Relaxed structures: InAlSb2

In InAlSb2, every Sb atom was replaced by P or Bi. Each began in the structure of InAlSb2, and the atoms and the lattice relaxed within its symmetry.

InAlSb2 (Pmmn), relaxed in PBEsol (our DFT code):
{"group": "Pmmn", "origin": 2, "cell": {"a": 3.217, "b": 5.819, "c": 10.52}, "sites": [["Al", "2a", 0.25, 0.25, 0.1193], ["In", "2a", 0.25, 0.25, 0.621], ["Sb", "2b", 0.25, 0.75, 0.1106], ["Sb", "2b", 0.25, 0.75, 0.6461]]}

InAlSb2 (Pmmn), relaxed in BEEF-vdW (VASP):
{"group": "Pmmn", "origin": 2, "cell": {"a": 3.322, "b": 5.957, "c": 10.701}, "sites": [["Al", "2a", 0.25, 0.25, 0.1178], ["In", "2a", 0.25, 0.25, 0.6196], ["Sb", "2b", 0.25, 0.75, 0.1057], ["Sb", "2b", 0.25, 0.75, 0.6525]]}

InAlSb2 (Pmmn), relaxed in r2SCAN (our DFT code):
{"group": "Pmmn", "origin": 2, "cell": {"a": 3.306, "b": 5.878, "c": 10.427}, "sites": [["Al", "2a", 0.25, 0.25, 0.121], ["In", "2a", 0.25, 0.25, 0.6236], ["Sb", "2b", 0.25, 0.75, 0.1063], ["Sb", "2b", 0.25, 0.75, 0.6467]]}

InAlSb2 (Pmmn), relaxed in HISS (our DFT code) (doubtful: it relaxed to a cell whose proportions differ from the given one's by over 8%):
{"group": "Pmmn", "origin": 2, "cell": {"a": 3.427, "b": 5.784, "c": 10.04}, "sites": [["Al", "2a", 0.25, 0.25, 0.1213], ["In", "2a", 0.25, 0.25, 0.6207], ["Sb", "2b", 0.25, 0.75, 0.1064], ["Sb", "2b", 0.25, 0.75, 0.6476]]}

InAlSb2 (Pmmn), relaxed in HSE06 (our DFT code) (doubtful: it relaxed to a cell whose proportions differ from the given one's by over 8%):
{"group": "Pmmn", "origin": 2, "cell": {"a": 3.421, "b": 5.81, "c": 10.107}, "sites": [["Al", "2a", 0.25, 0.25, 0.1212], ["In", "2a", 0.25, 0.25, 0.6202], ["Sb", "2b", 0.25, 0.75, 0.1068], ["Sb", "2b", 0.25, 0.75, 0.6477]]}

InAlSb2 (Pmmn), relaxed in LDA (SIESTA):
{"group": "Pmmn", "origin": 2, "cell": {"a": 3.235, "b": 5.802, "c": 10.41}, "sites": [["Al", "2a", 0.25, 0.25, 0.1206], ["In", "2a", 0.25, 0.25, 0.6221], ["Sb", "2b", 0.25, 0.75, 0.1099], ["Sb", "2b", 0.25, 0.75, 0.6453]]}

InAlP2 (Pmmn), unstable to distortion according to a learned potential, relaxed in PBEsol (our DFT code):
{"group": "Pmmn", "origin": 2, "cell": {"a": 3.713, "b": 5.241, "c": 7.473}, "sites": [["Al", "2a", 0.25, 0.25, 0.1162], ["In", "2a", 0.25, 0.25, 0.6222], ["P", "2b", 0.25, 0.75, 0.1076], ["P", "2b", 0.25, 0.75, 0.6545]]}

InAlP2 (Pmmn), unstable to distortion according to a learned potential, relaxed in BEEF-vdW (VASP):
{"group": "Pmmn", "origin": 2, "cell": {"a": 3.75, "b": 5.31, "c": 7.599}, "sites": [["Al", "2a", 0.25, 0.25, 0.1157], ["In", "2a", 0.25, 0.25, 0.624], ["P", "2b", 0.25, 0.75, 0.1035], ["P", "2b", 0.25, 0.75, 0.6579]]}

InAlP2 (Pmmn), unstable to distortion according to a learned potential, relaxed in r2SCAN (our DFT code):
{"group": "Pmmn", "origin": 2, "cell": {"a": 3.728, "b": 5.279, "c": 7.51}, "sites": [["Al", "2a", 0.25, 0.25, 0.117], ["In", "2a", 0.25, 0.25, 0.6245], ["P", "2b", 0.25, 0.75, 0.1062], ["P", "2b", 0.25, 0.75, 0.6532]]}

InAlP2 (Pmmn), unstable to distortion according to a learned potential, relaxed in HSE06 (our DFT code):
{"group": "Pmmn", "origin": 2, "cell": {"a": 3.72, "b": 5.26, "c": 7.484}, "sites": [["Al", "2a", 0.25, 0.25, 0.1139], ["In", "2a", 0.25, 0.25, 0.6218], ["P", "2b", 0.25, 0.75, 0.1085], ["P", "2b", 0.25, 0.75, 0.6565]]}

InAlP2 (Pmmn), unstable to distortion according to a learned potential, relaxed in LDA (SIESTA):
{"group": "Pmmn", "origin": 2, "cell": {"a": 3.701, "b": 5.238, "c": 7.451}, "sites": [["Al", "2a", 0.25, 0.25, 0.1168], ["In", "2a", 0.25, 0.25, 0.6223], ["P", "2b", 0.25, 0.75, 0.1072], ["P", "2b", 0.25, 0.75, 0.654]]}

InAlBi2 (Pmmn), relaxed in BEEF-vdW (VASP):
{"group": "Pmmn", "origin": 2, "cell": {"a": 3.379, "b": 6.163, "c": 11.327}, "sites": [["Al", "2a", 0.25, 0.25, 0.1077], ["Bi", "2b", 0.25, 0.75, 0.1151], ["Bi", "2b", 0.25, 0.75, 0.6601], ["In", "2a", 0.25, 0.25, 0.606]]}

InAlBi2 (Pmmn), relaxed in r2SCAN (our DFT code):
{"group": "Pmmn", "origin": 2, "cell": {"a": 3.361, "b": 6.073, "c": 10.911}, "sites": [["Al", "2a", 0.25, 0.25, 0.1175], ["Bi", "2b", 0.25, 0.75, 0.1116], ["Bi", "2b", 0.25, 0.75, 0.6473], ["In", "2a", 0.25, 0.25, 0.6185]]}

InAlBi2 (Pmmn), relaxed in HISS (our DFT code):
{"group": "Pmmn", "origin": 2, "cell": {"a": 3.313, "b": 6.001, "c": 11.008}, "sites": [["Al", "2a", 0.25, 0.25, 0.1144], ["Bi", "2b", 0.25, 0.75, 0.1139], ["Bi", "2b", 0.25, 0.75, 0.6503], ["In", "2a", 0.25, 0.25, 0.6154]]}

InAlBi2 (Pmmn), relaxed in HSE06 (our DFT code):
{"group": "Pmmn", "origin": 2, "cell": {"a": 3.322, "b": 6.017, "c": 11.044}, "sites": [["Al", "2a", 0.25, 0.25, 0.1117], ["Bi", "2b", 0.25, 0.75, 0.1163], ["Bi", "2b", 0.25, 0.75, 0.6525], ["In", "2a", 0.25, 0.25, 0.6119]]}

InAlBi2 (Pmmn), relaxed in LDA (SIESTA):
{"group": "Pmmn", "origin": 2, "cell": {"a": 3.292, "b": 5.994, "c": 10.835}, "sites": [["Al", "2a", 0.25, 0.25, 0.1179], ["Bi", "2b", 0.25, 0.75, 0.1149], ["Bi", "2b", 0.25, 0.75, 0.6456], ["In", "2a", 0.25, 0.25, 0.618]]}

InAlBi2 (Pmmn), held on the lattice of InAlSb2, relaxed in PBEsol (our DFT code):
{"group": "Pmmn", "origin": 2, "cell": {"a": 3.217, "b": 5.819, "c": 10.52}, "sites": [["Al", "2a", 0.25, 0.25, 0.1096], ["Bi", "2b", 0.25, 0.75, 0.1225], ["Bi", "2b", 0.25, 0.75, 0.6522], ["In", "2a", 0.25, 0.25, 0.6086]]}

InAlBi2 (Pmmn), held on the lattice of InAlSb2, relaxed in BEEF-vdW (VASP):
{"group": "Pmmn", "origin": 2, "cell": {"a": 3.323, "b": 5.958, "c": 10.698}, "sites": [["Al", "2a", 0.25, 0.25, 0.1065], ["Bi", "2b", 0.25, 0.75, 0.121], ["Bi", "2b", 0.25, 0.75, 0.6583], ["In", "2a", 0.25, 0.25, 0.605]]}

InAlBi2 (Pmmn), held on the lattice of InAlSb2, relaxed in r2SCAN (our DFT code):
{"group": "Pmmn", "origin": 2, "cell": {"a": 3.306, "b": 5.877, "c": 10.427}, "sites": [["Al", "2a", 0.25, 0.25, 0.1181], ["Bi", "2b", 0.25, 0.75, 0.1142], ["Bi", "2b", 0.25, 0.75, 0.6461], ["In", "2a", 0.25, 0.25, 0.6179]]}

InAlBi2 (Pmmn), held on the lattice of InAlSb2, relaxed in HSE06 (our DFT code) (doubtful: it relaxed to a cell whose proportions differ from the given one's by over 8%):
{"group": "Pmmn", "origin": 2, "cell": {"a": 3.42, "b": 5.81, "c": 10.11}, "sites": [["Al", "2a", 0.25, 0.25, 0.116], ["Bi", "2b", 0.25, 0.75, 0.1152], ["Bi", "2b", 0.25, 0.75, 0.6494], ["In", "2a", 0.25, 0.25, 0.6134]]}

InAlBi2 (Pmmn), held on the lattice of InAlSb2, relaxed in LDA (SIESTA):
{"group": "Pmmn", "origin": 2, "cell": {"a": 3.235, "b": 5.802, "c": 10.409}, "sites": [["Al", "2a", 0.25, 0.25, 0.1166], ["Bi", "2b", 0.25, 0.75, 0.1177], ["Bi", "2b", 0.25, 0.75, 0.646], ["In", "2a", 0.25, 0.25, 0.616]]}
